Relaxed structures: HgBa2Ca2Zn3O8

A uniaxial stress strained HgBa2Ca2Zn3O8 along [100]. Positive strain is tensile. Indices refer to the conventional cell of the ordered crystal (P4/mmm). The atoms and the rest of the lattice relaxed, so that the only stress is the imposed one.

HgBa2Ca2Zn3O8 (P4/mmm), -0.8% uniaxial strain along [100], relaxed in PBEsol (VASP):
{"group": "Pmmm", "cell": {"a": 3.921, "b": 3.973, "c": 15.332}, "sites": [["Ba", "2t", 0.5, 0.5, 0.1771], ["Ca", "2t", 0.5, 0.5, 0.3971], ["Hg", "1a", 0, 0, 0], ["O", "1d", 0.5, 0, 0.5], ["O", "1g", 0, 0.5, 0.5], ["O", "2q", 0, 0, 0.1305], ["O", "2r", 0, 0.5, 0.2967], ["O", "2s", 0.5, 0, 0.2984], ["Zn", "1c", 0, 0, 0.5], ["Zn", "2q", 0, 0, 0.2922]]}

HgBa2Ca2Zn3O8 (P4/mmm), +0.8% uniaxial strain along [100], relaxed in PBEsol (VASP):
{"group": "Pmmm", "cell": {"a": 3.933, "b": 3.985, "c": 15.312}, "sites": [["Ba", "2t", 0.5, 0.5, 0.1773], ["Ca", "2t", 0.5, 0.5, 0.3971], ["Hg", "1a", 0, 0, 0], ["O", "1d", 0.5, 0, 0.5], ["O", "1g", 0, 0.5, 0.5], ["O", "2q", 0, 0, 0.1306], ["O", "2r", 0, 0.5, 0.2967], ["O", "2s", 0.5, 0, 0.298], ["Zn", "1c", 0, 0, 0.5], ["Zn", "2q", 0, 0, 0.292]]}

HgBa2Ca2Zn3O8 (P4/mmm), +1.6% uniaxial strain along [100], relaxed in PBEsol (VASP):
{"group": "Pmmm", "cell": {"a": 3.915, "b": 4.016, "c": 15.302}, "sites": [["Ba", "2t", 0.5, 0.5, 0.1774], ["Ca", "2t", 0.5, 0.5, 0.3971], ["Hg", "1a", 0, 0, 0], ["O", "1d", 0.5, 0, 0.5], ["O", "1g", 0, 0.5, 0.5], ["O", "2q", 0, 0, 0.1307], ["O", "2r", 0, 0.5, 0.2961], ["O", "2s", 0.5, 0, 0.2984], ["Zn", "1c", 0, 0, 0.5], ["Zn", "2q", 0, 0, 0.2917]]}

HgBa2Ca2Zn3O8 (P4/mmm), +1.6% uniaxial strain along [100], other dimensions held, relaxed in PBEsol (VASP):
{"group": "Pmmm", "cell": {"a": 3.953, "b": 4.016, "c": 15.322}, "sites": [["Ba", "2t", 0.5, 0.5, 0.1783], ["Ca", "2t", 0.5, 0.5, 0.3973], ["Hg", "1a", 0, 0, 0], ["O", "1d", 0.5, 0, 0.5], ["O", "1g", 0, 0.5, 0.5], ["O", "2q", 0, 0, 0.1305], ["O", "2r", 0, 0.5, 0.2965], ["O", "2s", 0.5, 0, 0.2978], ["Zn", "1c", 0, 0, 0.5], ["Zn", "2q", 0, 0, 0.2919]]}
